Cubic Ta4NiPt3Si4 from first principles

This crystal was derived from TaCoSi (Pnma) by replacing Co by Pt, then relaxing it anew from a structure of space group F-43m, then replacing 25% of the Pt by Ni in an ordered pattern.

r2SCAN: meta-GGA DFT (VASP), gave the structure
PBEsol: plane-wave DFT (Quantum ESPRESSO), relaxed for itself
PET-OMat-S: machine-learned potential, relaxed for itself
mBEEF: meta-GGA DFT (VASP), relaxed for itself

Computing times, on virtual CPUs of a shared Intel Xeon server
Method | k-points | One run
r2SCAN (VASP) | 5×5×5 | not given
r2SCAN (GPAW) | 5×5×5 | 2 min on 6 CPUs
PBEsol (Quantum ESPRESSO) | 5×5×5 | not given
SCAN (VASP) | 5×5×5 | not given
mBEEF (VASP) | 5×5×5 | not given
PET-OMat-S | n/a | under 1 s on 1 CPU
PBEsol+DMFT (w2dynamics) | 6×6×6 | not given
One run is the wall time to compute the 12-atom cell from scratch, at fixed geometry with those k-points, plus any analysis of its bands, orbitals and charges, which differs between methods. DMFT's k-points and times are for primitive cells, which can have fewer atoms, and one run covers its bands and all the iterations of its loop.

A machine-learned potential finds that this structure, once disturbed, distorts and gains at least 45 meV per atom. The properties listed below are for a state with no moment on Ni. mBEEF is a meta-GGA that was fitted to molecules, solids and adsorption together. The density of states is a broadened average over interpolated bands, and can be 20% or more from the value at the Fermi level itself.

{"space_group": "P-43m (No. 215)", "abc_angstrom": [5.892, 5.892, 5.892], "angles": [90, 90, 90], "sites": [["Si", "4e", 0.2376, 0.2376, 0.2376], ["Ni", "1a", 0, 0, 0], ["Pt", "3c", 0, 0.5, 0.5], ["Ta", "4e", 0.2387, 0.2387, 0.7613]]}

Property | Method and value
Formation energy (eV/atom) | r2SCAN gives −0.388, PBEsol gives −0.361, PET-OMat-S gives −0.348, mBEEF gives −0.377
Volume per atom (Å³) | r2SCAN gives 17.04, PBEsol gives 16.79, PET-OMat-S gives 17.20, mBEEF gives 16.54
Bulk modulus (GPa) | PET-OMat-S gives 172
Density of states within 0.4 eV of E_F (states/eV per atom) | r2SCAN gives 0.80, PBEsol gives 0.87, mBEEF gives 0.79

It has no band gap in r2SCAN, and the states at the Fermi level are mainly Ta d. Dynamical mean-field theory (PBEsol+DMFT in w2dynamics; U = 8.5 eV and J = 0.93 eV on Ni d) describes the paramagnet at 600 K. Such results depend on U and J. The paramagnet is a Fermi liquid. It has a mass enhancement of 1.0 and no large unscreened d moment.

At 0 K, PET-OMat-S finds no imaginary vibration at the zone centre.